Relaxed structures: ZrTa2C

Biaxial strain was applied to ZrTa2C in the (001) plane. Positive strain is tensile. Indices refer to the conventional cell of the ordered crystal (Cmmm). The atoms and the rest of the lattice relaxed, so that the only stress is the imposed one.

ZrTa2C (Cmmm), relaxed in LDA (VASP):
{"group": "Cmmm", "cell": {"a": 4.74, "b": 8.663, "c": 3.042}, "sites": [["C", "2b", 0, 0.5, 0], ["Ta", "4j", 0, 0.3285, 0.5], ["Zr", "2a", 0, 0, 0]]}

ZrTa2C (Cmmm), relaxed in optPBE-vdW (VASP):
{"group": "Cmmm", "cell": {"a": 4.843, "b": 8.79, "c": 3.097}, "sites": [["C", "2b", 0, 0.5, 0], ["Ta", "4j", 0, 0.329, 0.5], ["Zr", "2a", 0, 0, 0]]}

ZrTa2C (Cmmm), relaxed in HISS (our DFT code):
{"group": "Cmmm", "cell": {"a": 4.834, "b": 8.68, "c": 3.084}, "sites": [["C", "2b", 0, 0.5, 0], ["Ta", "4j", 0, 0.3309, 0.5], ["Zr", "2a", 0, 0, 0]]}

ZrTa2C (Cmmm), relaxed in HSE06 (our DFT code):
{"group": "Cmmm", "cell": {"a": 4.82, "b": 8.72, "c": 3.083}, "sites": [["C", "2b", 0, 0.5, 0], ["Ta", "4j", 0, 0.3304, 0.5], ["Zr", "2a", 0, 0, 0]]}

ZrTa2C (Cmmm), relaxed in vdW-DF-cx (SIESTA):
{"group": "Cmmm", "cell": {"a": 4.789, "b": 8.722, "c": 3.064}, "sites": [["C", "2b", 0, 0.5, 0], ["Ta", "4j", 0, 0.3283, 0.5], ["Zr", "2a", 0, 0, 0]]}

ZrTa2C (Cmmm), -1% biaxial strain in the (001) plane, relaxed in r2SCAN (our DFT code):
{"group": "Cmmm", "cell": {"a": 4.786, "b": 8.642, "c": 3.1}, "sites": [["C", "2b", 0, 0.5, 0], ["Ta", "4j", 0, 0.3292, 0.5], ["Zr", "2a", 0, 0, 0]]}

ZrTa2C (Cmmm), -1% biaxial strain in the (001) plane, relaxed in PBEsol (our DFT code):
{"group": "Cmmm", "cell": {"a": 4.726, "b": 8.623, "c": 3.071}, "sites": [["C", "2b", 0, 0.5, 0], ["Ta", "4j", 0, 0.3287, 0.5], ["Zr", "2a", 0, 0, 0]]}

ZrTa2C (Cmmm), -1% biaxial strain in the (001) plane, relaxed in optPBE-vdW (VASP):
{"group": "Cmmm", "cell": {"a": 4.795, "b": 8.702, "c": 3.113}, "sites": [["C", "2b", 0, 0.5, 0], ["Ta", "4j", 0, 0.3284, 0.5], ["Zr", "2a", 0, 0, 0]]}

ZrTa2C (Cmmm), -1% biaxial strain in the (001) plane, relaxed in r2SCAN+SOC (our DFT code):
{"group": "Cmmm", "cell": {"a": 4.787, "b": 8.637, "c": 3.099}, "sites": [["C", "2b", 0, 0.5, 0], ["Ta", "4j", 0, 0.3292, 0.5], ["Zr", "2a", 0, 0, 0]]}

ZrTa2C (Cmmm), -1% biaxial strain in the (001) plane, relaxed in HISS (our DFT code):
{"group": "Cmmm", "cell": {"a": 4.786, "b": 8.594, "c": 3.096}, "sites": [["C", "2b", 0, 0.5, 0], ["Ta", "4j", 0, 0.3303, 0.5], ["Zr", "2a", 0, 0, 0]]}

ZrTa2C (Cmmm), -1% biaxial strain in the (001) plane, relaxed in HSE06 (our DFT code):
{"group": "Cmmm", "cell": {"a": 4.773, "b": 8.63, "c": 3.096}, "sites": [["C", "2b", 0, 0.5, 0], ["Ta", "4j", 0, 0.3297, 0.5], ["Zr", "2a", 0, 0, 0]]}

ZrTa2C (Cmmm), -1% biaxial strain in the (001) plane, relaxed in vdW-DF-cx (SIESTA):
{"group": "Cmmm", "cell": {"a": 4.74, "b": 8.636, "c": 3.08}, "sites": [["C", "2b", 0, 0.5, 0], ["Ta", "4j", 0, 0.3278, 0.5], ["Zr", "2a", 0, 0, 0]]}

ZrTa2C (Cmmm), +1% biaxial strain in the (001) plane, relaxed in r2SCAN (our DFT code):
{"group": "Cmmm", "cell": {"a": 4.883, "b": 8.817, "c": 3.071}, "sites": [["C", "2b", 0, 0.5, 0], ["Ta", "4j", 0, 0.3305, 0.5], ["Zr", "2a", 0, 0, 0]]}

ZrTa2C (Cmmm), +1% biaxial strain in the (001) plane, relaxed in PBEsol (our DFT code):
{"group": "Cmmm", "cell": {"a": 4.822, "b": 8.797, "c": 3.043}, "sites": [["C", "2b", 0, 0.5, 0], ["Ta", "4j", 0, 0.33, 0.5], ["Zr", "2a", 0, 0, 0]]}

ZrTa2C (Cmmm), +1% biaxial strain in the (001) plane, relaxed in optPBE-vdW (VASP):
{"group": "Cmmm", "cell": {"a": 4.892, "b": 8.878, "c": 3.082}, "sites": [["C", "2b", 0, 0.5, 0], ["Ta", "4j", 0, 0.3296, 0.5], ["Zr", "2a", 0, 0, 0]]}

ZrTa2C (Cmmm), +1% biaxial strain in the (001) plane, relaxed in r2SCAN+SOC (our DFT code):
{"group": "Cmmm", "cell": {"a": 4.883, "b": 8.811, "c": 3.07}, "sites": [["C", "2b", 0, 0.5, 0], ["Ta", "4j", 0, 0.3305, 0.5], ["Zr", "2a", 0, 0, 0]]}

ZrTa2C (Cmmm), +1% biaxial strain in the (001) plane, relaxed in HISS (our DFT code):
{"group": "Cmmm", "cell": {"a": 4.883, "b": 8.768, "c": 3.073}, "sites": [["C", "2b", 0, 0.5, 0], ["Ta", "4j", 0, 0.3316, 0.5], ["Zr", "2a", 0, 0, 0]]}

ZrTa2C (Cmmm), +1% biaxial strain in the (001) plane, relaxed in HSE06 (our DFT code):
{"group": "Cmmm", "cell": {"a": 4.869, "b": 8.805, "c": 3.071}, "sites": [["C", "2b", 0, 0.5, 0], ["Ta", "4j", 0, 0.3312, 0.5], ["Zr", "2a", 0, 0, 0]]}

ZrTa2C (Cmmm), +1% biaxial strain in the (001) plane, relaxed in vdW-DF-cx (SIESTA):
{"group": "Cmmm", "cell": {"a": 4.836, "b": 8.811, "c": 3.05}, "sites": [["C", "2b", 0, 0.5, 0], ["Ta", "4j", 0, 0.329, 0.5], ["Zr", "2a", 0, 0, 0]]}

ZrTa2C (Cmmm), +2% biaxial strain in the (001) plane, relaxed in r2SCAN (our DFT code):
{"group": "Cmmm", "cell": {"a": 4.931, "b": 8.904, "c": 3.058}, "sites": [["C", "2b", 0, 0.5, 0], ["Ta", "4j", 0, 0.3312, 0.5], ["Zr", "2a", 0, 0, 0]]}

ZrTa2C (Cmmm), +2% biaxial strain in the (001) plane, relaxed in PBEsol (our DFT code):
{"group": "Cmmm", "cell": {"a": 4.869, "b": 8.885, "c": 3.03}, "sites": [["C", "2b", 0, 0.5, 0], ["Ta", "4j", 0, 0.3307, 0.5], ["Zr", "2a", 0, 0, 0]]}

ZrTa2C (Cmmm), +2% biaxial strain in the (001) plane, relaxed in LDA (VASP):
{"group": "Cmmm", "cell": {"a": 4.836, "b": 8.837, "c": 3.015}, "sites": [["C", "2b", 0, 0.5, 0], ["Ta", "4j", 0, 0.33, 0.5], ["Zr", "2a", 0, 0, 0]]}

ZrTa2C (Cmmm), +2% biaxial strain in the (001) plane, relaxed in optPBE-vdW (VASP):
{"group": "Cmmm", "cell": {"a": 4.94, "b": 8.966, "c": 3.068}, "sites": [["C", "2b", 0, 0.5, 0], ["Ta", "4j", 0, 0.3302, 0.5], ["Zr", "2a", 0, 0, 0]]}

ZrTa2C (Cmmm), +2% biaxial strain in the (001) plane, relaxed in r2SCAN+SOC (our DFT code):
{"group": "Cmmm", "cell": {"a": 4.932, "b": 8.898, "c": 3.057}, "sites": [["C", "2b", 0, 0.5, 0], ["Ta", "4j", 0, 0.3312, 0.5], ["Zr", "2a", 0, 0, 0]]}

ZrTa2C (Cmmm), +2% biaxial strain in the (001) plane, relaxed in HISS (our DFT code):
{"group": "Cmmm", "cell": {"a": 4.931, "b": 8.854, "c": 3.062}, "sites": [["C", "2b", 0, 0.5, 0], ["Ta", "4j", 0, 0.3324, 0.5], ["Zr", "2a", 0, 0, 0]]}

ZrTa2C (Cmmm), +2% biaxial strain in the (001) plane, relaxed in HSE06 (our DFT code):
{"group": "Cmmm", "cell": {"a": 4.917, "b": 8.892, "c": 3.06}, "sites": [["C", "2b", 0, 0.5, 0], ["Ta", "4j", 0, 0.332, 0.5], ["Zr", "2a", 0, 0, 0]]}

ZrTa2C (Cmmm), +2% biaxial strain in the (001) plane, relaxed in vdW-DF-cx (SIESTA):
{"group": "Cmmm", "cell": {"a": 4.884, "b": 8.898, "c": 3.037}, "sites": [["C", "2b", 0, 0.5, 0], ["Ta", "4j", 0, 0.3296, 0.5], ["Zr", "2a", 0, 0, 0]]}

ZrTa2C (Cmmm), +2% biaxial strain in the (001) plane, other dimensions held, relaxed in r2SCAN (our DFT code):
{"group": "Cmmm", "cell": {"a": 4.931, "b": 8.904, "c": 3.085}, "sites": [["C", "2b", 0, 0.5, 0], ["Ta", "4j", 0, 0.3317, 0.5], ["Zr", "2a", 0, 0, 0]]}

ZrTa2C (Cmmm), +2% biaxial strain in the (001) plane, other dimensions held, relaxed in PBEsol (our DFT code):
{"group": "Cmmm", "cell": {"a": 4.869, "b": 8.885, "c": 3.056}, "sites": [["C", "2b", 0, 0.5, 0], ["Ta", "4j", 0, 0.3312, 0.5], ["Zr", "2a", 0, 0, 0]]}

ZrTa2C (Cmmm), +2% biaxial strain in the (001) plane, other dimensions held, relaxed in optPBE-vdW (VASP):
{"group": "Cmmm", "cell": {"a": 4.94, "b": 8.966, "c": 3.097}, "sites": [["C", "2b", 0, 0.5, 0], ["Ta", "4j", 0, 0.3308, 0.5], ["Zr", "2a", 0, 0, 0]]}

ZrTa2C (Cmmm), +2% biaxial strain in the (001) plane, other dimensions held, relaxed in r2SCAN+SOC (our DFT code):
{"group": "Cmmm", "cell": {"a": 4.932, "b": 8.898, "c": 3.084}, "sites": [["C", "2b", 0, 0.5, 0], ["Ta", "4j", 0, 0.3317, 0.5], ["Zr", "2a", 0, 0, 0]]}

ZrTa2C (Cmmm), +2% biaxial strain in the (001) plane, other dimensions held, relaxed in HISS (our DFT code):
{"group": "Cmmm", "cell": {"a": 4.931, "b": 8.854, "c": 3.084}, "sites": [["C", "2b", 0, 0.5, 0], ["Ta", "4j", 0, 0.3328, 0.5], ["Zr", "2a", 0, 0, 0]]}

ZrTa2C (Cmmm), +2% biaxial strain in the (001) plane, other dimensions held, relaxed in HSE06 (our DFT code):
{"group": "Cmmm", "cell": {"a": 4.917, "b": 8.892, "c": 3.083}, "sites": [["C", "2b", 0, 0.5, 0], ["Ta", "4j", 0, 0.3324, 0.5], ["Zr", "2a", 0, 0, 0]]}

ZrTa2C (Cmmm), +2% biaxial strain in the (001) plane, other dimensions held, relaxed in vdW-DF-cx (SIESTA):
{"group": "Cmmm", "cell": {"a": 4.884, "b": 8.898, "c": 3.065}, "sites": [["C", "2b", 0, 0.5, 0], ["Ta", "4j", 0, 0.3301, 0.5], ["Zr", "2a", 0, 0, 0]]}
